Relaxed structures: PtTeCl2

In PtTeCl2, one Pt atom in 8 was replaced by Sb or Bi. All runs used one cell of 32 atoms, in which the atoms and the lattice relaxed.

PtTeCl2 (P21/m), relaxed in rVV10:
{"group": "P2_1/m", "cell": {"a": 7.69, "b": 3.793, "c": 7.706, "beta": 111.62}, "sites": [["Cl", "2e", 0.2302, 0.25, 0.5683], ["Cl", "2e", 0.4047, 0.25, 0.123], ["Pt", "2e", 0.2134, 0.75, 0.1654], ["Te", "2e", 0.0114, 0.25, 0.2251]]}

Sb substituting for Pt in PtTeCl2 (P21/m), 1 in 8, spin-polarized, relaxed in r2SCAN+rVV10:
32
Lattice="4.7322 0 7.1389 -3.1462 7.4896 6.8897 -3.1462 -7.4896 6.8897" pbc="T T T"
Cl -0.493 0.665 2.826
Cl 1.207 -0.883 5.337
Te -1.469 -2.665 6.907
Te 3.009 -0.959 7.021
Te -1.439 0.96 6.977
Te -1.439 4.658 6.977
Pt -2.543 -0.86 8.373
Pt -2.507 2.809 8.361
Pt -2.543 6.477 8.373
Cl 0.535 -2.762 8.515
Cl 0.48 0.939 8.566
Cl 0.48 4.678 8.566
Sb -2.087 -4.681 8.892
Cl -3.64 -2.537 9.715
Cl -3.46 0.974 9.675
Cl -3.46 4.643 9.675
Cl 1.806 -4.681 11.245
Cl 1.733 -0.982 11.203
Cl 1.877 2.809 11.222
Cl -1.939 -0.99 12.227
Cl -1.976 -4.681 12.34
Cl -1.99 2.809 12.282
Pt 0.948 0.933 12.527
Pt 0.948 4.685 12.527
Pt 0.941 -6.542 12.6
Pt 0.941 -2.819 12.6
Te -4.615 0.793 13.797
Te -0.137 -0.913 13.91
Te -0.098 2.809 13.894
Te -0.013 -4.681 14.067
Cl -2.612 0.89 15.405
Cl -1.413 -0.89 18.093

Sb substituting for Pt in PtTeCl2 (P21/m), 1 in 8, spin-polarized, relaxed in rVV10:
32
Lattice="4.7118 0 7.2393 -3.0871 7.6525 6.9564 -3.0871 -7.6525 6.9564" pbc="T T T"
Cl -0.468 0.71 2.873
Cl 1.109 -0.893 5.399
Te -1.403 -2.731 6.971
Te -1.365 0.982 7.046
Te -1.365 4.757 7.046
Te 2.963 -0.98 7.114
Pt -2.475 -0.885 8.473
Pt -2.443 2.87 8.467
Pt -2.475 6.624 8.473
Cl 0.648 -2.861 8.672
Cl 0.615 0.961 8.669
Cl 0.615 4.778 8.669
Sb -1.925 -4.783 9.047
Cl -3.555 -2.623 9.83
Cl -3.388 0.991 9.808
Cl -3.388 4.748 9.808
Cl 1.762 -0.998 11.304
Cl 1.901 2.87 11.321
Cl 1.851 -4.783 11.354
Cl -2.018 -4.783 12.37
Cl -1.978 -1.02 12.356
Cl -2.052 2.87 12.425
Pt 0.973 -6.682 12.731
Pt 0.973 -2.884 12.731
Pt 0.972 0.954 12.653
Pt 0.972 4.785 12.653
Te -4.491 0.817 13.927
Te -0.124 -0.933 14.07
Te -0.087 2.87 14.053
Te 0.015 -4.783 14.236
Cl -2.439 0.947 15.628
Cl -1.325 -0.915 18.26

Bi substituting for Pt in PtTeCl2 (P21/m), 1 in 8, spin-polarized, relaxed in r2SCAN+rVV10:
32
Lattice="4.9964 0 7.23 -2.9703 7.4643 6.7703 -2.9703 -7.4643 6.7703" pbc="T T T"
Cl -0.288 0.716 2.883
Cl 1.483 -0.878 5.419
Te -1.393 -2.651 6.689
Te -1.299 0.954 6.811
Te -1.299 4.645 6.811
Te 3.258 -0.963 7.138
Pt -2.357 -0.865 8.238
Pt -2.321 2.799 8.235
Pt -2.357 6.463 8.238
Cl 0.62 0.954 8.428
Cl 0.62 4.644 8.428
Cl 0.63 -2.8 8.601
Bi -1.394 -4.665 9.07
Cl -3.176 0.967 9.617
Cl -3.176 4.631 9.617
Cl -3.258 -2.582 9.654
Cl 2.039 -0.953 11.106
Cl 2.188 2.799 11.137
Cl 2.145 -4.665 11.168
Cl -1.465 -4.665 11.857
Cl -1.488 -0.988 12.189
Cl -1.571 2.799 12.285
Pt 1.333 0.934 12.493
Pt 1.333 4.664 12.493
Pt 1.314 -6.52 12.553
Pt 1.314 -2.811 12.553
Te -4.363 0.785 13.459
Te 0.288 -0.903 13.909
Te 0.336 2.799 13.906
Te 0.47 -4.665 14.1
Cl -2.34 0.934 15.371
Cl -0.931 -0.913 17.876

Bi substituting for Pt in PtTeCl2 (P21/m), 1 in 8, spin-polarized, relaxed in rVV10:
32
Lattice="4.9352 0 7.3058 -2.9514 7.635 6.8534 -2.9514 -7.635 6.8534" pbc="T T T"
Cl -0.317 0.742 2.903
Cl 1.356 -0.887 5.435
Te -1.335 -2.718 6.787
Te -1.248 0.978 6.906
Te -1.248 4.749 6.906
Te 3.167 -0.986 7.199
Pt -2.327 -0.888 8.35
Pt -2.294 2.863 8.354
Pt -2.327 6.614 8.35
Cl 0.729 0.976 8.566
Cl 0.729 4.751 8.566
Cl 0.731 -2.876 8.715
Bi -1.392 -4.772 9.184
Cl -3.17 0.988 9.745
Cl -3.17 4.738 9.745
Cl -3.269 -2.651 9.756
Cl 2.021 -0.977 11.223
Cl 2.172 2.863 11.245
Cl 2.106 -4.772 11.286
Cl -1.655 -4.772 12.049
Cl -1.596 -1.022 12.288
Cl -1.7 2.863 12.394
Pt 1.292 0.955 12.615
Pt 1.292 4.771 12.615
Pt 1.272 -6.666 12.691
Pt 1.272 -2.878 12.691
Te -4.286 0.809 13.64
Te 0.266 2.863 14.044
Te 0.215 -0.922 14.053
Te 0.386 -4.772 14.251
Cl -2.22 0.967 15.569
Cl -0.931 -0.932 18.077
